Monoclinic NaLiZnGeSe4 from first principles

This crystal was modelled from Li2ZnGeSe4 (Pc) by replacing 50% of the Li by Na in an ordered pattern.

Method
We optimised the atoms and lattice with plane-wave PBEsol, keeping the symmetry. We then ran the hybrid HSE06 on the result. For comparison we relaxed it with the machine-learned potential PET-MAD-S 1.6.

Computing times, on virtual CPUs of a shared AMD EPYC server
Method | k-points | One run
PBEsol | 5×4×3 | 2.3 min on 1 CPU
r2SCAN | 5×4×3 | 47 s on 2 CPUs
HSE06 | 3×2×2 | 65 s on 2 CPUs
r2SCAN50 | 3×2×2 | 2.4 min on 2 CPUs
PET-MAD-S 1.6 | n/a | under 1 s on 1 CPU
One run is the wall time to compute the 16-atom cell from scratch, at fixed geometry with those k-points, plus any analysis of its bands, orbitals and charges, which differs between methods.

Structure
The crystal is monoclinic (Pc). Its primitive cell in fractional coordinates:
a, b, c = 6.67, 7.019, 10.875 Å; α, β, γ = 90°, 127.61°, 90°
Li 0.016 0.1544 0.0056
Li 0.016 0.8456 0.5056
Na 0.7488 0.3267 0.2358
Na 0.7488 0.6733 0.7358
Zn 0.2722 0.3079 0.7499
Zn 0.2722 0.6921 0.2499
Ge 0.5183 0.1777 0.4971
Ge 0.5183 0.8223 0.9971
Se 0.8908 0.1806 0.5148
Se 0.8908 0.8194 0.0148
Se 0.6224 0.2913 0.7346
Se 0.6224 0.7087 0.2346
Se 0.3625 0.1344 0.971
Se 0.3625 0.8656 0.471
Se 0.2031 0.3504 0.2681
Se 0.2031 0.6496 0.7681

Properties
Band gap (eV): PBEsol gives 1.72, HSE06 gives 2.76
Formation energy (eV/atom): PBEsol gives −0.702, PET-MAD-S 1.6 gives −0.878
Volume per atom (Å³): PBEsol gives 25.21, PET-MAD-S 1.6 gives 25.56
Mean static permittivity: PBEsol gives 8.7

In PBEsol the gap is direct; the valence edge is mainly Se p. r2SCAN50 typically makes a semiconductor's gap 2.2 eV too wide. The hybrid r2SCAN50 in a DFT program disagrees on the band gap, giving 5.18 eV.

Stability
At 0 K, PBEsol finds no imaginary vibration at the zone centre.